Relaxed structures: CuAlI4

In CuAlI4, every Al atom was replaced by Ga, In or Tl. Each began in the structure of CuAlI4, and the atoms and the lattice relaxed within its symmetry.

CuGaI4 (I-4), relaxed in N12 (VASP) (doubtful: it relaxed to a cell whose proportions differ from the given one's by over 8%):
{"group": "I-4", "cell": {"a": 6.651, "c": 11.136}, "sites": [["Cu", "2a", 0, 0, 0], ["Ga", "2d", 0, 0.5, 0.75], ["I", "8g", 0.2118, 0.2582, 0.8786]]}

CuInI4 (I-4), relaxed in N12 (VASP) (doubtful: it relaxed to a cell whose proportions differ from the given one's by over 8%):
{"group": "I-4", "cell": {"a": 6.905, "c": 11.521}, "sites": [["Cu", "2a", 0, 0, 0], ["I", "8g", 0.2092, 0.2437, 0.8824], ["In", "2d", 0, 0.5, 0.75]]}

CuTlI4 (I-4), relaxed in N12 (VASP) (doubtful: it relaxed to a cell whose proportions differ from the given one's by over 8%):
{"group": "I-4", "cell": {"a": 7.299, "c": 11.543}, "sites": [["Cu", "2a", 0, 0, 0], ["I", "8g", 0.1911, 0.2375, 0.8871], ["Tl", "2d", 0, 0.5, 0.75]]}

CuGaI4 (I-4), held on the lattice of CuAlI4, relaxed in PBEsol (VASP):
{"group": "I-4", "cell": {"a": 6.148, "c": 11.304}, "sites": [["Cu", "2a", 0, 0, 0], ["Ga", "2d", 0, 0.5, 0.75], ["I", "8g", 0.2442, 0.745, 0.621]]}

CuGaI4 (I-4), held on the lattice of CuAlI4, relaxed in N12 (VASP) (doubtful: it relaxed to a cell whose proportions differ from the given one's by over 8%):
{"group": "I-4", "cell": {"a": 6.614, "c": 11.134}, "sites": [["Cu", "2a", 0, 0, 0], ["Ga", "2d", 0, 0.5, 0.75], ["I", "8g", 0.2144, 0.2583, 0.8786]]}
